Relaxed structures: MgPd6Ga8

Films of MgPd6Ga8 were cut with (0001) or (10-11) faces. Each has the bulk's composition, and bare surfaces. Indices refer to the conventional cell of the ordered crystal (R-3). On the hexagonal axes of the simpler crystal in which Mg and Ga aren't told apart, (0001) is of the type {0001}. The in-plane lattice was held at the bulk's, and all atoms relaxed.

MgPd6Ga8 (R-3), relaxed in PBEsol:
{"group": "R-3", "cell": {"a": 7.388, "c": 15.396}, "sites": [["Ga", "6c", 0, 0, 0.333], ["Ga", "18f", 0.0031, 0.3245, 0.1196], ["Mg", "3a", 0, 0, 0], ["Pd", "18f", 0.0003, 0.3402, 0.949]]}

The (0001) surface of MgPd6Ga8 (R-3), 10.3 Å film, relaxed in r2SCAN:
30
Lattice="7.4096 0 0 -3.7048 6.4169 0 0 0 21.8152" pbc="T T F"
Ga -1.201 2.223 6.608
Ga 2.38 4.265 6.608
Ga -1.179 6.346 6.608
Pd 4.971 0.054 7.48
Pd 1.266 2.085 7.48
Pd 4.877 4.278 7.48
Ga 0 0 8.162
Ga 3.705 2.139 8.218
Mg 0 4.278 8.294
Pd 2.421 0.054 9.22
Pd 6.153 2.07 9.22
Pd 2.541 4.293 9.22
Ga 1.19 2.211 10.104
Ga -2.385 4.281 10.104
Ga 1.195 6.342 10.104
Ga 2.51 0.075 11.711
Ga 6.089 2.136 11.711
Ga 2.515 4.206 11.711
Pd 1.164 2.124 12.595
Pd -2.448 4.347 12.595
Pd 1.283 6.363 12.595
Mg 3.705 2.139 13.521
Ga 0 4.278 13.597
Ga 0 0 13.653
Pd -1.173 2.139 14.335
Pd 2.439 4.332 14.335
Pd -1.266 6.363 14.335
Ga 4.884 0.071 15.207
Ga 1.324 2.152 15.207
Ga 4.906 4.194 15.207

The (0001) surface of MgPd6Ga8 (R-3), 10.3 Å film, relaxed in PBEsol:
30
Lattice="7.3885 0 0 -3.6942 6.3986 0 0 0 21.8152" pbc="T T F"
Ga -1.195 2.218 6.618
Ga 2.371 4.254 6.618
Ga -1.176 6.324 6.618
Pd 4.961 0.057 7.496
Pd 1.263 2.074 7.496
Pd 4.859 4.268 7.496
Ga 0 0 8.219
Ga 3.694 2.133 8.252
Mg 0 4.266 8.318
Pd 2.418 0.059 9.222
Pd 6.128 2.064 9.222
Pd 2.536 4.275 9.222
Ga 1.183 2.203 10.108
Ga -2.378 4.273 10.108
Ga 1.195 6.321 10.108
Ga 2.499 0.077 11.707
Ga 6.072 2.126 11.707
Ga 2.512 4.196 11.707
Pd 1.158 2.123 12.594
Pd -2.434 4.334 12.594
Pd 1.276 6.34 12.594
Mg 3.694 2.133 13.497
Ga 0 0 13.596
Ga 0 4.266 13.563
Pd -1.165 2.131 14.319
Pd 2.431 4.325 14.319
Pd -1.266 6.342 14.319
Ga 4.87 0.074 15.197
Ga 1.323 2.144 15.197
Ga 4.889 4.18 15.197

The (10-11) surface of MgPd6Ga8 (R-3), 11.8 Å film, relaxed in r2SCAN:
30
Lattice="6.6997 -0.0045 0 -2.5983 6.1754 0 0 0 24.1188" pbc="T T F"
Ga -1.275 4.205 6.743
Pd 0.908 5.371 6.923
Ga 5.563 0.652 7.206
Pd 0.602 2.444 7.404
Ga 2.791 3.872 7.526
Ga 2.491 1.073 8.303
Pd 4.707 2.776 8.762
Mg 0.253 4.302 9.205
Pd 4.62 0.02 9.523
Ga 0.085 1.461 9.818
Ga 3.974 4.81 10.212
Pd 1.996 0.151 10.8
Ga 3.902 1.872 11.04
Pd -0.788 3.453 11.428
Ga 1.442 4.995 11.786
Ga 1.147 2.181 12.333
Pd 3.377 3.723 12.691
Ga -1.313 5.304 13.079
Pd 3.192 0.849 13.319
Ga 5.315 2.361 13.907
Ga 2.505 5.715 14.301
Pd 0.567 0.98 14.596
Mg 2.337 2.874 14.914
Pd 4.582 4.395 15.357
Ga 0.098 6.103 15.816
Ga -0.201 3.304 16.593
Pd 1.988 4.731 16.715
Ga 6.325 0.344 16.913
Pd 1.681 1.805 17.196
Ga 3.864 2.971 17.376

The (10-11) surface of MgPd6Ga8 (R-3), 11.8 Å film, relaxed in PBEsol:
30
Lattice="6.6733 0.0004 0 -2.5836 6.1529 0 0 0 24.1188" pbc="T T F"
Ga -1.256 4.229 6.791
Pd 0.94 5.342 6.956
Ga 5.597 0.613 7.224
Pd 0.609 2.438 7.419
Ga 2.794 3.83 7.557
Ga 2.486 1.053 8.312
Pd 4.714 2.747 8.764
Mg 0.287 4.266 9.235
Pd 4.61 0.021 9.529
Ga 0.089 1.448 9.833
Ga 3.974 4.785 10.207
Pd 2.001 0.142 10.802
Ga 3.886 1.869 11.039
Pd -0.79 3.439 11.435
Ga 1.445 4.989 11.794
Ga 1.14 2.165 12.325
Pd 3.374 3.714 12.683
Ga -1.302 5.285 13.08
Pd 3.167 0.859 13.317
Ga 5.283 2.369 13.912
Ga 2.495 5.706 14.285
Pd 0.558 0.98 14.59
Mg 2.297 2.888 14.884
Pd 4.543 4.408 15.355
Ga 0.099 6.101 15.807
Ga -0.209 3.324 16.562
Pd 1.976 4.716 16.7
Ga 6.244 0.389 16.894
Pd 1.645 1.812 17.163
Ga 3.84 2.925 17.328
